Relaxed structures: Mg2Zn3O5

Biaxial strain was applied to Mg2Zn3O5 in the (010) plane. Positive strain is tensile. Indices refer to the conventional cell of the ordered crystal (Imm2). On the cubic axes of the simpler crystal in which Mg and Zn aren't told apart, (010) is of the type {110}. The atoms and the rest of the lattice relaxed, so that the only stress is the imposed one.

Mg2Zn3O5 (Imm2), +1.2% biaxial strain in the (010) plane, relaxed in PBEsol (GPAW):
{"group": "Imm2", "cell": {"a": 3.271, "b": 15.911, "c": 4.613}, "sites": [["Mg", "4d", 0, 0.3008, 0.9921], ["O", "2a", 0, 0, 0.2559], ["O", "4d", 0, 0.2009, 0.2501], ["O", "4d", 0, 0.3996, 0.2539], ["Zn", "2b", 0, 0.5, 0.0026], ["Zn", "4d", 0, 0.1, 0.9996]]}

Mg2Zn3O5 (Imm2), +2.4% biaxial strain in the (010) plane, relaxed in PBEsol (GPAW):
{"group": "Imm2", "cell": {"a": 3.31, "b": 15.757, "c": 4.668}, "sites": [["Mg", "4d", 0, 0.1993, 0.9903], ["O", "2b", 0, 0.5, 0.2583], ["O", "4d", 0, 0.1004, 0.2559], ["O", "4d", 0, 0.2992, 0.2517], ["Zn", "2a", 0, 0, 0.0008], ["Zn", "4d", 0, 0.4001, 0.9976]]}

Mg2Zn3O5 (Imm2), +3.6% biaxial strain in the (010) plane, relaxed in PBEsol (GPAW):
{"group": "Imm2", "cell": {"a": 3.349, "b": 15.619, "c": 4.723}, "sites": [["Mg", "4d", 0, 0.3007, 0.9887], ["O", "2a", 0, 0, 0.2603], ["O", "4d", 0, 0.2007, 0.2529], ["O", "4d", 0, 0.3996, 0.2575], ["Zn", "2b", 0, 0.5, 0.9996], ["Zn", "4d", 0, 0.0998, 0.996]]}

Mg2Zn3O5 (Imm2), +3.6% biaxial strain in the (010) plane, other dimensions held, relaxed in PBEsol (GPAW):
{"group": "Imm2", "cell": {"a": 3.349, "b": 16.085, "c": 4.723}, "sites": [["Mg", "4d", 0, 0.3008, 0.9911], ["O", "2a", 0, 0, 0.2573], ["O", "4d", 0, 0.2006, 0.2497], ["O", "4d", 0, 0.3998, 0.2549], ["Zn", "2b", 0, 0.5, 0.0029], ["Zn", "4d", 0, 0.0997, 0.9992]]}
